Relaxed structures: Ni2Ag3

Films of Ni2Ag3 with (100) faces were cut to different thicknesses. Each has the bulk's composition, and bare surfaces. The in-plane lattice was held at the bulk's, and all atoms relaxed.

The (100) surface of Ni2Ag3 (C2/m), 3.8 Å film, spin-polarized, relaxed in PBEsol:
5
Lattice="2.7483 0 0 0 6.7633 0 0 0 15.6333" pbc="T T F"
Ag 0 3.542 6.205
Ni 1.374 1.563 7.266
Ag 0 6.053 7.817
Ni 1.374 3.78 8.367
Ag 0 1.8 9.429

The (100) surface of Ni2Ag3 (C2/m), 7.6 Å film, spin-polarized, relaxed in PBEsol:
10
Lattice="2.7483 0 0 0 6.7633 0 0 0 19.4297" pbc="T T F"
Ag 0 3.053 6.57
Ag 0 5.721 7.245
Ni 1.374 1.177 7.662
Ni 1.374 3.786 8.695
Ag 1.374 6.175 9.658
Ag 0 1.839 9.772
Ni 0 4.228 10.734
Ni 0 0.074 11.768
Ag 1.374 2.294 12.184
Ag 1.374 4.962 12.86
